Relaxed structures: LiPtAl2

In LiPtAl2, every Al atom was replaced by Ga or In. Each began in the structure of LiPtAl2, and the atoms and the lattice relaxed within its symmetry.

LiPtAl2 (Fm-3m), relaxed in r2SCAN+rVV10 (VASP):
{"group": "Fm-3m", "cell": {"a": 6.036}, "sites": [["Al", "8c", 0.25, 0.25, 0.25], ["Li", "4a", 0, 0, 0], ["Pt", "4b", 0, 0, 0.5]]}

LiPtGa2 (Fm-3m), relaxed in r2SCAN+rVV10 (VASP):
{"group": "Fm-3m", "cell": {"a": 6.087}, "sites": [["Ga", "8c", 0.25, 0.25, 0.25], ["Li", "4a", 0, 0, 0], ["Pt", "4b", 0, 0, 0.5]]}

LiPtIn2 (Fm-3m), relaxed in r2SCAN+rVV10 (VASP):
{"group": "Fm-3m", "cell": {"a": 6.527}, "sites": [["In", "8c", 0.25, 0.25, 0.25], ["Li", "4a", 0, 0, 0], ["Pt", "4b", 0, 0, 0.5]]}

LiPtGa2 (Fm-3m), held on the lattice of LiPtAl2, relaxed in PBEsol (VASP):
{"group": "Fm-3m", "cell": {"a": 6.037}, "sites": [["Ga", "8c", 0.25, 0.25, 0.25], ["Li", "4a", 0, 0, 0], ["Pt", "4b", 0, 0, 0.5]]}

LiPtGa2 (Fm-3m), held on the lattice of LiPtAl2, relaxed in LDA (Quantum ESPRESSO):
{"group": "Fm-3m", "cell": {"a": 5.985}, "sites": [["Ga", "8c", 0.25, 0.25, 0.25], ["Li", "4a", 0, 0, 0], ["Pt", "4b", 0, 0, 0.5]]}

LiPtGa2 (Fm-3m), held on the lattice of LiPtAl2, relaxed in r2SCAN+rVV10 (VASP):
{"group": "Fm-3m", "cell": {"a": 6.036}, "sites": [["Ga", "8c", 0.25, 0.25, 0.25], ["Li", "4a", 0, 0, 0], ["Pt", "4b", 0, 0, 0.5]]}
